Crystal record: Ru5NiGe3Si3 (Imm2)

Ru5NiGe3Si3 was derived from Co5NiGe3Si3 (Imm2; itself made from CoSi by substitution) by replacing Co by Ru.

We optimised the atoms and lattice with plane-wave PBEsol in VASP, keeping the symmetry. For comparison we relaxed it with the machine-learned potential SevenNet-l3i5.

Computing times, on virtual CPUs of a shared Intel Xeon server
Method | k-points | One run
PBEsol (VASP) | 7×7×7 | 2.2 min on 4 CPUs
SevenNet-l3i5 | n/a | under 1 s on 1 CPU
One run is the wall time to compute the 12-atom cell from scratch, at fixed geometry with those k-points, plus any analysis of its bands, orbitals and charges, which differs between methods.

The properties listed below are for a state with no moment on Ni. The density of states is a broadened average over interpolated bands, and can be 20% or more from the value at the Fermi level itself.

Orthorhombic, Imm2 (No. 44), with a = 4.178 Å, b = 12.532 Å, c = 5.871 Å
Si 2a (0, 0, 0.249), 4d (0, 0.3337, 0.250)
Ru 4d (0, 0.1672, 0.000), 4d (0, 0.1649, 0.500), 2b (0, 1/2, 0.002)
Ni 2b (0, 1/2, 0.500)
Ge 2a (0, 0, 0.759), 4d (0, 0.3360, 0.745)

Formation energy (eV/atom): PBEsol gives −0.399, SevenNet-l3i5 gives −0.375
Volume per atom (Å³): PBEsol gives 12.81, SevenNet-l3i5 gives 13.18
Bulk modulus (GPa): SevenNet-l3i5 gives 242
Density of states within 0.4 eV of E_F (states/eV per atom): PBEsol gives 0.43

It has no band gap in PBEsol, and the states at the Fermi level are mainly Ru d and Ni d.

At 0 K, SevenNet-l3i5 finds no imaginary vibration in a supercell of 48 atoms.